Ag3TeSe3F (R3m)

Ag3TeSe3F was built from Cu3TeS3F (R3m) by replacing Cu by Ag, then replacing S by Se.

VASP relaxed the cell in r2SCAN, with PBE PAW potentials (F, Se, Ag, Te), a 520 eV cutoff, Gaussian smearing of 0.02 eV. A copy was also relaxed with the hybrid HSE06 (VASP) and PBEsol (VASP).

Computing times, on virtual CPUs of a shared Intel Xeon server
Method | k-points | One run
r2SCAN (VASP) | 5×5×5 | not given
PBEsol (VASP) | 5×5×5 | not given
SCAN (GPAW) | 5×5×5 | 4 min on 4 CPUs
HSE06 (VASP) | 2×2×2 | not given
M06-HF (VASP) | 3×3×3 | not given
One run is the wall time to compute the 8-atom cell from scratch, at fixed geometry with those k-points, plus any analysis of its bands, orbitals and charges, which differs between methods. Semilocal runs correct the energies, forces and stresses of HSE06 (VASP) for a coarse k-mesh, and a single run's time leaves them out.

Spin-orbit coupling is left out of the properties listed below, though the crystal holds Te. Optical values are for the mean permittivity over polarisations, from direct transitions, broadened by 0.1 eV or more, and lack excitons, local fields and phonons. They have a k-mesh of their own (8×8×8), which can leave them a few per cent off. For HSE06 they come from its own bands, often on a coarser mesh. The onset of absorption is not the band gap. In tests on known crystals, it was typically 23% too low in PBEsol and 8% too low in r2SCAN, but 9% too high with the hybrid HSE06. In tests on transparent crystals, the index at 589 nm was typically 11% too high in PBEsol and 6% too high in r2SCAN, and 3 or 4% off with the hybrid HSE06. The HSE06 k-mesh is coarse, which can put its gap about 0.1 eV off.

Trigonal, R3m (No. 160, hexagonal axes), with a = 7.919 Å, c = 11.809 Å
F 3a (0, 0, 0.3215)
Se 9b (0.3367, 0.1684, 0.1085)
Ag 9b (0.1637, 0.3273, 0.0006)
Te 3a (0, 0, 0.6800)

At 0 K, the machine-learned potential SevenNet-0 finds no imaginary vibration in a supercell of 64 atoms.

Band gap (eV): r2SCAN gives 0.80, HSE06 gives 1.60, PBEsol gives 0.33
Formation energy (eV/atom): r2SCAN gives −0.352, HSE06 gives −0.394, PBEsol gives −0.237
Volume per atom (Å³): r2SCAN gives 26.72, HSE06 gives 27.36, PBEsol gives 25.79
Onset of strong absorption (10 per μm), in eV: r2SCAN gives 1.58, HSE06 gives 2.32, PBEsol gives 1.22
Reflectance at 589 nm (%): r2SCAN gives 25.6, HSE06 gives 24.2, PBEsol gives 27.6
Refractive index at 589 nm: r2SCAN gives 2.53, HSE06 gives 2.93, PBEsol gives 2.79

In r2SCAN the gap is indirect; the valence edge is mainly Se p and Ag d. M06-HF typically makes a semiconductor's gap 4.5 eV too wide. The hybrid M06-HF in the program VASP disagrees on the band gap, giving 6.52 eV.